Relaxed structures: Si3N4

The amount of Al in Si3N4 was varied, by putting it in place of one Si atom in cells of 56, 28 and 14 atoms. In each cell the atoms and the lattice relaxed.

Al substituting for Si in Si3N4 (I-43d), 4.17% Al, spin-polarized, relaxed in PBEsol:
{"group": "I-4", "cell": {"a": 9.143, "c": 12.966}, "sites": [["Al", "2b", 0, 0, 0.5], ["N", "8g", 0.0899, 0.6262, 0.1722], ["N", "8g", 0.0944, 0.1246, 0.9219], ["N", "8g", 0.0951, 0.6235, 0.673], ["N", "8g", 0.1012, 0.1325, 0.4185], ["N", "8g", 0.1233, 0.1548, 0.7026], ["N", "8g", 0.1239, 0.6555, 0.9528], ["N", "8g", 0.1239, 0.6563, 0.4533], ["N", "8g", 0.1267, 0.1565, 0.2014], ["Si", "2a", 0, 0, 0], ["Si", "2c", 0, 0.5, 0.25], ["Si", "2d", 0, 0.5, 0.75], ["Si", "8g", 0.0611, 0.8134, 0.1878], ["Si", "8g", 0.0634, 0.3126, 0.937], ["Si", "8g", 0.065, 0.3141, 0.4364], ["Si", "8g", 0.0654, 0.8113, 0.6882], ["Si", "8g", 0.2484, 0.2491, 0.6241]]}

Al substituting for Si in Si3N4 (I-43d), 8.33% Al, spin-polarized, relaxed in PBEsol:
{"group": "P-4", "cell": {"a": 6.475, "c": 6.511}, "sites": [["Al", "1a", 0, 0, 0], ["N", "4h", 0.0306, 0.7196, 0.5978], ["N", "4h", 0.0308, 0.7667, 0.1636], ["N", "4h", 0.221, 0.4667, 0.9064], ["N", "4h", 0.2844, 0.466, 0.3462], ["Si", "1d", 0.5, 0.5, 0.5], ["Si", "2g", 0, 0.5, 0.7535], ["Si", "4h", 0.1237, 0.2518, 0.377], ["Si", "4h", 0.2482, 0.6199, 0.1282]]}

Al substituting for Si in Si3N4 (I-43d), 16.7% Al, spin-polarized, relaxed in PBEsol:
{"group": "I-4", "cell": {"a": 6.504, "c": 6.555}, "sites": [["Al", "2d", 0, 0.5, 0.75], ["N", "8g", 0.0327, 0.2206, 0.3464], ["N", "8g", 0.0348, 0.2719, 0.912], ["Si", "2b", 0, 0, 0.5], ["Si", "8g", 0.1195, 0.7529, 0.1237]]}
